Relaxed structures: Rh4NiAu

In Rh4NiAu, every Rh atom was replaced by Ru, Ag or Ir. Each began in the structure of Rh4NiAu, and the atoms and the lattice relaxed within its symmetry.

Rh4NiAu (P4/mmm), relaxed in r2SCAN (our DFT code):
{"group": "P4/mmm", "cell": {"a": 2.716, "c": 11.271}, "sites": [["Au", "1d", 0.5, 0.5, 0.5], ["Ni", "1a", 0, 0, 0], ["Rh", "2g", 0, 0, 0.3122], ["Rh", "2h", 0.5, 0.5, 0.1504]]}

Rh4NiAu (P4/mmm), relaxed in LDA (VASP):
{"group": "P4/mmm", "cell": {"a": 2.681, "c": 11.133}, "sites": [["Au", "1d", 0.5, 0.5, 0.5], ["Ni", "1a", 0, 0, 0], ["Rh", "2g", 0, 0, 0.3132], ["Rh", "2h", 0.5, 0.5, 0.1513]]}

Rh4NiAu (P4/mmm), relaxed in GAM (VASP):
{"group": "P4/mmm", "cell": {"a": 2.76, "c": 11.394}, "sites": [["Au", "1d", 0.5, 0.5, 0.5], ["Ni", "1a", 0, 0, 0], ["Rh", "2g", 0, 0, 0.313], ["Rh", "2h", 0.5, 0.5, 0.1504]]}

Rh4NiAu (P4/mmm), relaxed in r2SCAN+rVV10 (our DFT code):
{"group": "P4/mmm", "cell": {"a": 2.707, "c": 11.218}, "sites": [["Au", "1d", 0.5, 0.5, 0.5], ["Ni", "1a", 0, 0, 0], ["Rh", "2g", 0, 0, 0.3127], ["Rh", "2h", 0.5, 0.5, 0.1505]]}

Rh4NiAu (P4/mmm), relaxed in HISS (our DFT code):
{"group": "P4/mmm", "cell": {"a": 2.708, "c": 11.128}, "sites": [["Au", "1d", 0.5, 0.5, 0.5], ["Ni", "1a", 0, 0, 0], ["Rh", "2g", 0, 0, 0.3112], ["Rh", "2h", 0.5, 0.5, 0.1512]]}

Ru4NiAu (P4/mmm), spin-polarized, relaxed in PBEsol (our DFT code):
{"group": "P4/mmm", "cell": {"a": 2.696, "c": 11.198}, "sites": [["Au", "1d", 0.5, 0.5, 0.5], ["Ni", "1a", 0, 0, 0], ["Ru", "2g", 0, 0, 0.3099], ["Ru", "2h", 0.5, 0.5, 0.1576]]}

Ru4NiAu (P4/mmm), spin-polarized, relaxed in LDA (VASP):
{"group": "P4/mmm", "cell": {"a": 2.682, "c": 11.114}, "sites": [["Au", "1d", 0.5, 0.5, 0.5], ["Ni", "1a", 0, 0, 0], ["Ru", "2g", 0, 0, 0.3098], ["Ru", "2h", 0.5, 0.5, 0.1566]]}

Ru4NiAu (P4/mmm), spin-polarized, relaxed in GAM (VASP):
{"group": "P4/mmm", "cell": {"a": 2.74, "c": 11.26}, "sites": [["Au", "1d", 0.5, 0.5, 0.5], ["Ni", "1a", 0, 0, 0], ["Ru", "2g", 0, 0, 0.3098], ["Ru", "2h", 0.5, 0.5, 0.1566]]}

Ru4NiAu (P4/mmm), spin-polarized, relaxed in r2SCAN+rVV10 (our DFT code):
{"group": "P4/mmm", "cell": {"a": 2.704, "c": 11.211}, "sites": [["Au", "1d", 0.5, 0.5, 0.5], ["Ni", "1a", 0, 0, 0], ["Ru", "2g", 0, 0, 0.3093], ["Ru", "2h", 0.5, 0.5, 0.1574]]}

Ag4NiAu (P4/mmm), relaxed in PBEsol (our DFT code):
{"group": "P4/mmm", "cell": {"a": 2.836, "c": 11.637}, "sites": [["Ag", "2g", 0, 0, 0.3216], ["Ag", "2h", 0.5, 0.5, 0.1457], ["Au", "1d", 0.5, 0.5, 0.5], ["Ni", "1a", 0, 0, 0]]}

Ag4NiAu (P4/mmm), relaxed in LDA (VASP):
{"group": "P4/mmm", "cell": {"a": 2.811, "c": 11.468}, "sites": [["Ag", "2g", 0, 0, 0.3207], ["Ag", "2h", 0.5, 0.5, 0.1452], ["Au", "1d", 0.5, 0.5, 0.5], ["Ni", "1a", 0, 0, 0]]}

Ag4NiAu (P4/mmm), relaxed in GAM (VASP):
{"group": "P4/mmm", "cell": {"a": 2.969, "c": 12.045}, "sites": [["Ag", "2g", 0, 0, 0.3216], ["Ag", "2h", 0.5, 0.5, 0.1454], ["Au", "1d", 0.5, 0.5, 0.5], ["Ni", "1a", 0, 0, 0]]}

Ag4NiAu (P4/mmm), relaxed in r2SCAN+rVV10 (our DFT code):
{"group": "P4/mmm", "cell": {"a": 2.851, "c": 11.665}, "sites": [["Ag", "2g", 0, 0, 0.3209], ["Ag", "2h", 0.5, 0.5, 0.1448], ["Au", "1d", 0.5, 0.5, 0.5], ["Ni", "1a", 0, 0, 0]]}

Ag4NiAu (P4/mmm), relaxed in HSE06 (our DFT code):
{"group": "P4/mmm", "cell": {"a": 2.901, "c": 11.673}, "sites": [["Ag", "2g", 0, 0, 0.3215], ["Ag", "2h", 0.5, 0.5, 0.1436], ["Au", "1d", 0.5, 0.5, 0.5], ["Ni", "1a", 0, 0, 0]]}

Ag4NiAu (P4/mmm), relaxed in HISS (our DFT code):
{"group": "P4/mmm", "cell": {"a": 2.905, "c": 11.63}, "sites": [["Ag", "2g", 0, 0, 0.3214], ["Ag", "2h", 0.5, 0.5, 0.1432], ["Au", "1d", 0.5, 0.5, 0.5], ["Ni", "1a", 0, 0, 0]]}

Ir4NiAu (P4/mmm), relaxed in PBEsol (our DFT code):
{"group": "P4/mmm", "cell": {"a": 2.719, "c": 11.355}, "sites": [["Au", "1d", 0.5, 0.5, 0.5], ["Ir", "2g", 0, 0, 0.3133], ["Ir", "2h", 0.5, 0.5, 0.1542], ["Ni", "1a", 0, 0, 0]]}

Ir4NiAu (P4/mmm), relaxed in LDA (VASP):
{"group": "P4/mmm", "cell": {"a": 2.713, "c": 11.277}, "sites": [["Au", "1d", 0.5, 0.5, 0.5], ["Ir", "2g", 0, 0, 0.3136], ["Ir", "2h", 0.5, 0.5, 0.153], ["Ni", "1a", 0, 0, 0]]}

Ir4NiAu (P4/mmm), relaxed in GAM (VASP):
{"group": "P4/mmm", "cell": {"a": 2.752, "c": 11.451}, "sites": [["Au", "1d", 0.5, 0.5, 0.5], ["Ir", "2g", 0, 0, 0.3118], ["Ir", "2h", 0.5, 0.5, 0.1528], ["Ni", "1a", 0, 0, 0]]}

Ir4NiAu (P4/mmm), relaxed in r2SCAN+rVV10 (our DFT code):
{"group": "P4/mmm", "cell": {"a": 2.723, "c": 11.354}, "sites": [["Au", "1d", 0.5, 0.5, 0.5], ["Ir", "2g", 0, 0, 0.3127], ["Ir", "2h", 0.5, 0.5, 0.1534], ["Ni", "1a", 0, 0, 0]]}

Ir4NiAu (P4/mmm), relaxed in HSE06 (our DFT code):
{"group": "P4/mmm", "cell": {"a": 2.722, "c": 11.369}, "sites": [["Au", "1d", 0.5, 0.5, 0.5], ["Ir", "2g", 0, 0, 0.3112], ["Ir", "2h", 0.5, 0.5, 0.1544], ["Ni", "1a", 0, 0, 0]]}

Ir4NiAu (P4/mmm), relaxed in HISS (our DFT code):
{"group": "P4/mmm", "cell": {"a": 2.714, "c": 11.299}, "sites": [["Au", "1d", 0.5, 0.5, 0.5], ["Ir", "2g", 0, 0, 0.311], ["Ir", "2h", 0.5, 0.5, 0.1546], ["Ni", "1a", 0, 0, 0]]}

Ag4NiAu (P4/mmm), held on the lattice of Rh4NiAu, relaxed in r2SCAN (our DFT code):
{"group": "P4/mmm", "cell": {"a": 2.716, "c": 11.271}, "sites": [["Ag", "2g", 0, 0, 0.3204], ["Ag", "2h", 0.5, 0.5, 0.1462], ["Au", "1d", 0.5, 0.5, 0.5], ["Ni", "1a", 0, 0, 0]]}

Ag4NiAu (P4/mmm), held on the lattice of Rh4NiAu, relaxed in PBEsol (our DFT code):
{"group": "P4/mmm", "cell": {"a": 2.698, "c": 11.221}, "sites": [["Ag", "2g", 0, 0, 0.3209], ["Ag", "2h", 0.5, 0.5, 0.147], ["Au", "1d", 0.5, 0.5, 0.5], ["Ni", "1a", 0, 0, 0]]}

Ag4NiAu (P4/mmm), held on the lattice of Rh4NiAu, relaxed in LDA (VASP):
{"group": "P4/mmm", "cell": {"a": 2.681, "c": 11.133}, "sites": [["Ag", "2g", 0, 0, 0.3203], ["Ag", "2h", 0.5, 0.5, 0.1465], ["Au", "1d", 0.5, 0.5, 0.5], ["Ni", "1a", 0, 0, 0]]}

Ag4NiAu (P4/mmm), held on the lattice of Rh4NiAu, relaxed in GAM (VASP):
{"group": "P4/mmm", "cell": {"a": 2.76, "c": 11.396}, "sites": [["Ag", "2g", 0, 0, 0.3213], ["Ag", "2h", 0.5, 0.5, 0.147], ["Au", "1d", 0.5, 0.5, 0.5], ["Ni", "1a", 0, 0, 0]]}

Ag4NiAu (P4/mmm), held on the lattice of Rh4NiAu, relaxed in r2SCAN+rVV10 (our DFT code):
{"group": "P4/mmm", "cell": {"a": 2.706, "c": 11.219}, "sites": [["Ag", "2g", 0, 0, 0.3205], ["Ag", "2h", 0.5, 0.5, 0.1464], ["Au", "1d", 0.5, 0.5, 0.5], ["Ni", "1a", 0, 0, 0]]}

Ag4NiAu (P4/mmm), held on the lattice of Rh4NiAu, relaxed in HSE06 (our DFT code):
{"group": "P4/mmm", "cell": {"a": 2.716, "c": 11.157}, "sites": [["Ag", "2g", 0, 0, 0.3205], ["Ag", "2h", 0.5, 0.5, 0.146], ["Au", "1d", 0.5, 0.5, 0.5], ["Ni", "1a", 0, 0, 0]]}

Ag4NiAu (P4/mmm), held on the lattice of Rh4NiAu, relaxed in HISS (our DFT code):
{"group": "P4/mmm", "cell": {"a": 2.708, "c": 11.129}, "sites": [["Ag", "2g", 0, 0, 0.3204], ["Ag", "2h", 0.5, 0.5, 0.1458], ["Au", "1d", 0.5, 0.5, 0.5], ["Ni", "1a", 0, 0, 0]]}
